Relaxed structures: Pt2Bi3

The amount of Pb in Pt2Bi3 was varied, by putting it in place of one Bi atom (4-fold site) in cells of 40 and 10 atoms. In each cell the atoms and the lattice relaxed.

Pb substituting for Bi (4-fold site) in Pt2Bi3 (P63/mmc), 4.17% Pb, relaxed in PBEsol:
{"group": "P3m1", "cell": {"a": 9.27, "c": 13.136}, "sites": [["Bi", "1a", 0, 0, 0.422], ["Bi", "1b", "1/3", "2/3", 0.5772], ["Bi", "1b", "1/3", "2/3", 0.9227], ["Bi", "1c", "2/3", "1/3", 0.2523], ["Bi", "1c", "2/3", "1/3", 0.7508], ["Bi", "3d", 0.0009, 0.5004, 0.423], ["Bi", "3d", 0.1666, 0.3332, 0.2497], ["Bi", "3d", 0.1666, 0.3332, 0.7495], ["Bi", "3d", 0.33, 0.165, 0.9237], ["Bi", "3d", 0.3341, 0.167, 0.5769], ["Bi", "3d", 0.5002, 0.0003, 0.0769], ["Pb", "1a", 0, 0, 0.0788], ["Pt", "1a", 0, 0, 0.6428], ["Pt", "1a", 0, 0, 0.8517], ["Pt", "1b", "1/3", "2/3", 0.1436], ["Pt", "1b", "1/3", "2/3", 0.353], ["Pt", "3d", 0.0001, 0.5, 0.6464], ["Pt", "3d", 0.3342, 0.1671, 0.3543], ["Pt", "3d", 0.3352, 0.1676, 0.1454], ["Pt", "3d", 0.5001, 0.0003, 0.8559]]}

Pb substituting for Bi (4-fold site) in Pt2Bi3 (P63/mmc), 16.7% Pb, relaxed in PBEsol:
10
Lattice="4.6206 0 0 -2.3103 4.0016 0 0 0 13.182" pbc="T T T"
Pb 2.31 1.334 1.021
Pt 0 2.668 1.896
Bi 0 0 3.321
Pt 0 2.668 4.636
Bi 2.31 1.334 5.574
Bi 0 2.668 7.596
Pt 2.31 1.334 8.52
Bi 0 0 9.864
Pt 2.31 1.334 11.279
Bi 0 2.668 12.204
